Relaxed structures: Ca6TiO8

The amount of N in Ca6TiO8 was varied, by putting it in place of one O atom (5-fold site) in cells of 30 and 15 atoms. In each cell the atoms and the lattice relaxed.

Ca6TiO8 (Fm-3m), relaxed in HSE06 (VASP):
{"group": "Fm-3m", "cell": {"a": 9.435}, "sites": [["Ca", "24d", 0, 0.25, 0.25], ["O", "8c", 0.25, 0.25, 0.25], ["O", "24e", 0, 0, 0.2121], ["Ti", "4a", 0, 0, 0]]}

N substituting for O (5-fold site) in Ca6TiO8 (Fm-3m), 6.25% N, spin-polarized, relaxed in HSE06 (VASP) (doubtful: the cells may be in different spin or electronic states, so their differences needn't come from the stated change):
{"group": "P4mm", "cell": {"a": 6.693, "c": 9.449}, "sites": [["Ca", "2c", 0, 0.5, 0.0002], ["Ca", "2c", 0, 0.5, 0.4999], ["Ca", "4d", 0.2496, 0.2496, 0.7495], ["Ca", "4d", 0.2536, 0.2536, 0.2509], ["N", "1a", 0, 0, 0.215], ["O", "1a", 0, 0, 0.7837], ["O", "1b", 0.5, 0.5, 0.2871], ["O", "1b", 0.5, 0.5, 0.7124], ["O", "2c", 0, 0.5, 0.2501], ["O", "2c", 0, 0.5, 0.7499], ["O", "4d", 0.2119, 0.2119, 0.9993], ["O", "4d", 0.2893, 0.2893, 0.5006], ["Ti", "1a", 0, 0, 0.9968], ["Ti", "1b", 0.5, 0.5, 0.503]]}

N substituting for O (5-fold site) in Ca6TiO8 (Fm-3m), 6.25% N, spin-polarized, relaxed in PBEsol (VASP):
{"group": "P4mm", "cell": {"a": 6.648, "c": 9.393}, "sites": [["Ca", "2c", 0, 0.5, 0.0003], ["Ca", "2c", 0, 0.5, 0.5], ["Ca", "4d", 0.2489, 0.2489, 0.7496], ["Ca", "4d", 0.2533, 0.2533, 0.2509], ["N", "1a", 0, 0, 0.2128], ["O", "1a", 0, 0, 0.7812], ["O", "1b", 0.5, 0.5, 0.2849], ["O", "1b", 0.5, 0.5, 0.7138], ["O", "2c", 0, 0.5, 0.2503], ["O", "2c", 0, 0.5, 0.7501], ["O", "4d", 0.214, 0.214, 0.9996], ["O", "4d", 0.2878, 0.2878, 0.5005], ["Ti", "1a", 0, 0, 0.9992], ["Ti", "1b", 0.5, 0.5, 0.5043]]}

N substituting for O (5-fold site) in Ca6TiO8 (Fm-3m), 6.25% N, spin-polarized, relaxed in r2SCAN (VASP):
{"group": "P4mm", "cell": {"a": 6.712, "c": 9.414}, "sites": [["Ca", "2c", 0, 0.5, 0.0001], ["Ca", "2c", 0, 0.5, 0.4986], ["Ca", "4d", 0.2509, 0.2509, 0.7501], ["Ca", "4d", 0.2537, 0.2537, 0.2486], ["N", "1a", 0, 0, 0.2192], ["O", "1a", 0, 0, 0.7903], ["O", "1b", 0.5, 0.5, 0.2874], ["O", "1b", 0.5, 0.5, 0.7143], ["O", "2c", 0, 0.5, 0.2495], ["O", "2c", 0, 0.5, 0.7494], ["O", "4d", 0.213, 0.213, 0.9988], ["O", "4d", 0.288, 0.288, 0.5005], ["Ti", "1a", 0, 0, 0.0007], ["Ti", "1b", 0.5, 0.5, 0.5008]]}

N substituting for O (5-fold site) in Ca6TiO8 (Fm-3m), 12.5% N, spin-polarized, relaxed in HSE06 (VASP) (doubtful: the cells may be in different spin or electronic states, so their differences needn't come from the stated change):
{"group": "I4mm", "cell": {"a": 6.75, "c": 9.409}, "sites": [["Ca", "4b", 0, 0.5, 0.4985], ["Ca", "8c", 0.2499, 0.2499, 0.2483], ["N", "2a", 0, 0, 0.2334], ["O", "2a", 0, 0, 0.7901], ["O", "4b", 0, 0.5, 0.2484], ["O", "8c", 0.2086, 0.2086, 0.9997], ["Ti", "2a", 0, 0, 0.9905]]}

N substituting for O (5-fold site) in Ca6TiO8 (Fm-3m), 12.5% N, spin-polarized, relaxed in PBEsol (VASP):
{"group": "I4mm", "cell": {"a": 6.668, "c": 9.397}, "sites": [["Ca", "4b", 0, 0.5, 0.0001], ["Ca", "8c", 0.2464, 0.2464, 0.7501], ["N", "2a", 0, 0, 0.2144], ["O", "2a", 0, 0, 0.7808], ["O", "4b", 0, 0.5, 0.2501], ["O", "8c", 0.2128, 0.2128, 0.0002], ["Ti", "2a", 0, 0, 0.0033]]}

N substituting for O (5-fold site) in Ca6TiO8 (Fm-3m), 12.5% N, spin-polarized, relaxed in r2SCAN (VASP):
{"group": "I4mm", "cell": {"a": 6.748, "c": 9.386}, "sites": [["Ca", "4b", 0, 0.5, 0.4987], ["Ca", "8c", 0.2473, 0.2473, 0.7486], ["N", "2a", 0, 0, 0.2219], ["O", "2a", 0, 0, 0.7905], ["O", "4b", 0, 0.5, 0.2488], ["O", "8c", 0.2118, 0.2118, 0.9995], ["Ti", "2a", 0, 0, 0.0004]]}
